Relaxed structures: BaCoBi2

In BaCoBi2, the spins of the Co atoms were started parallel, alternating in sign from one plane of Co to the next, or absent. Indices refer to the conventional cell of the ordered crystal (Cmcm). The atoms, the lattice and the sizes of the moments relaxed in each state.

BaCoBi2 (Cmcm), spins ferromagnetic, relaxed in PBEsol (VASP):
{"group": "Cmcm", "cell": {"a": 4.865, "b": 18.419, "c": 4.902}, "sites": [["Ba", "4c", 0, 0.1068, 0.75], ["Bi", "4c", 0, 0.2509, 0.25], ["Bi", "4c", 0, 0.4456, 0.75], ["Co", "4c", 0, 0.3085, 0.75]]}

BaCoBi2 (Cmcm), spins alternating (001) planes, relaxed in r2SCAN (VASP):
{"group": "Cmcm", "cell": {"a": 5.007, "b": 18.634, "c": 5.126}, "sites": [["Ba", "4c", 0, 0.3934, 0.25], ["Bi", "4c", 0, 0.0505, 0.25], ["Bi", "4c", 0, 0.2474, 0.75], ["Co", "4c", 0, 0.19, 0.25]]}

BaCoBi2 (Cmcm), spins alternating (001) planes, relaxed in PBEsol (VASP):
{"group": "Cmcm", "cell": {"a": 4.863, "b": 18.445, "c": 4.893}, "sites": [["Ba", "4c", 0, 0.3931, 0.25], ["Bi", "4c", 0, 0.0545, 0.25], ["Bi", "4c", 0, 0.2491, 0.75], ["Co", "4c", 0, 0.1913, 0.25]]}

BaCoBi2 (Cmcm), spins alternating (100) planes, relaxed in r2SCAN (VASP) (doubtful: the run may have ended in a false, metastable or unconverged electronic or spin state):
{"group": "Cmcm", "cell": {"a": 5.003, "b": 18.661, "c": 5.049}, "sites": [["Ba", "4c", 0, 0.1059, 0.25], ["Bi", "4c", 0, 0.2511, 0.75], ["Bi", "4c", 0, 0.4464, 0.25], ["Co", "4c", 0, 0.3093, 0.25]]}

BaCoBi2 (Cmcm), spins alternating (100) planes, relaxed in PBEsol (VASP):
{"group": "Cmcm", "cell": {"a": 4.87, "b": 18.44, "c": 4.885}, "sites": [["Ba", "4c", 0, 0.1069, 0.25], ["Bi", "4c", 0, 0.2511, 0.75], ["Bi", "4c", 0, 0.4451, 0.25], ["Co", "4c", 0, 0.3083, 0.25]]}

BaCoBi2 (Cmcm), no spin, relaxed in r2SCAN (VASP):
{"group": "Cmcm", "cell": {"a": 4.957, "b": 18.6, "c": 4.95}, "sites": [["Ba", "4c", 0, 0.1056, 0.25], ["Bi", "4c", 0, 0.2507, 0.75], ["Bi", "4c", 0, 0.4442, 0.25], ["Co", "4c", 0, 0.3069, 0.25]]}

BaCoBi2 (Cmcm), no spin, relaxed in PBEsol (VASP):
{"group": "Cmcm", "cell": {"a": 4.862, "b": 18.436, "c": 4.895}, "sites": [["Ba", "4c", 0, 0.107, 0.75], ["Bi", "4c", 0, 0.2509, 0.25], ["Bi", "4c", 0, 0.4456, 0.75], ["Co", "4c", 0, 0.3087, 0.75]]}
